Relaxed structures: BaMg2LaCo

One point defect at a time was put into BaMg2LaCo: Mg vacancy; La vacancy. The perfect cell has 30 atoms. Its lattice was held, and the atoms relaxed.

A neutral Mg vacancy in BaMg2LaCo (P4/mmm), 30-atom cell, relaxed in r2SCAN:
{"group": "C2/m", "cell": {"a": 14.631, "b": 10.685, "c": 11.333, "beta": 104.96}, "sites": [["Ba", "4f", 0.25, 0.25, 0.5], ["Ba", "8j", 0.0588, 0.2827, 0.8581], ["Co", "2c", 0, 0, 0.5], ["Co", "2d", 0, 0.5, 0.5], ["Co", "4i", 0.1657, 0.5, 0.187], ["Co", "4i", 0.1665, 0, 0.1634], ["La", "4i", 0.0791, 0, 0.3289], ["La", "4i", 0.0956, 0.5, 0.3439], ["La", "4i", 0.237, 0, 0.9904], ["Mg", "2a", 0, 0, 0], ["Mg", "4h", 0, 0.2498, 0.5], ["Mg", "4i", 0.16, 0, 0.6707], ["Mg", "4i", 0.1664, 0.5, 0.6702], ["Mg", "8j", 0.1884, 0.2488, 0.1743]]}

A neutral Mg vacancy in BaMg2LaCo (P4/mmm), 30-atom cell, relaxed in PBEsol:
{"group": "C2/m", "cell": {"a": 14.444, "b": 10.535, "c": 11.198, "beta": 105.11}, "sites": [["Ba", "4f", 0.25, 0.25, 0.5], ["Ba", "8j", 0.057, 0.2864, 0.8608], ["Co", "2c", 0, 0, 0.5], ["Co", "2d", 0, 0.5, 0.5], ["Co", "4i", 0.1628, 0.5, 0.1802], ["Co", "4i", 0.1653, 0, 0.1649], ["La", "4i", 0.078, 0, 0.3278], ["La", "4i", 0.0945, 0.5, 0.3441], ["La", "4i", 0.2371, 0, 0.9895], ["Mg", "2a", 0, 0, 0], ["Mg", "4h", 0, 0.2499, 0.5], ["Mg", "4i", 0.1616, 0, 0.6716], ["Mg", "4i", 0.1662, 0.5, 0.6708], ["Mg", "8j", 0.1904, 0.2487, 0.1747]]}

A neutral La vacancy in BaMg2LaCo (P4/mmm), 30-atom cell, relaxed in r2SCAN:
{"group": "C2/m", "cell": {"a": 14.631, "b": 10.685, "c": 11.333, "beta": 104.96}, "sites": [["Ba", "4h", 0, 0.2371, 0.5], ["Ba", "8j", 0.132, 0.2951, 0.1493], ["Co", "4i", 0.0874, 0, 0.8286], ["Co", "4i", 0.0884, 0.5, 0.8189], ["Co", "4i", 0.2473, 0, 0.5057], ["La", "2a", 0, 0, 0], ["La", "4i", 0.166, 0, 0.6604], ["La", "4i", 0.1716, 0.5, 0.6816], ["Mg", "4f", 0.25, 0.25, 0.5], ["Mg", "4i", 0.0745, 0.5, 0.362], ["Mg", "4i", 0.0863, 0, 0.325], ["Mg", "4i", 0.2408, 0, 0.0133], ["Mg", "8j", 0.1039, 0.2467, 0.8294]]}

A neutral La vacancy in BaMg2LaCo (P4/mmm), 30-atom cell, relaxed in PBEsol:
{"group": "C2/m", "cell": {"a": 14.444, "b": 10.535, "c": 11.198, "beta": 105.11}, "sites": [["Ba", "4h", 0, 0.2322, 0.5], ["Ba", "8j", 0.124, 0.2985, 0.148], ["Co", "4i", 0.0849, 0.5, 0.8219], ["Co", "4i", 0.0852, 0, 0.8296], ["Co", "4i", 0.2468, 0, 0.5025], ["La", "2a", 0, 0, 0], ["La", "4i", 0.1718, 0, 0.6652], ["La", "4i", 0.1728, 0.5, 0.6841], ["Mg", "4f", 0.25, 0.25, 0.5], ["Mg", "4i", 0.0739, 0.5, 0.367], ["Mg", "4i", 0.0867, 0, 0.3243], ["Mg", "4i", 0.2419, 0, 0.0112], ["Mg", "8j", 0.1101, 0.2465, 0.8311]]}
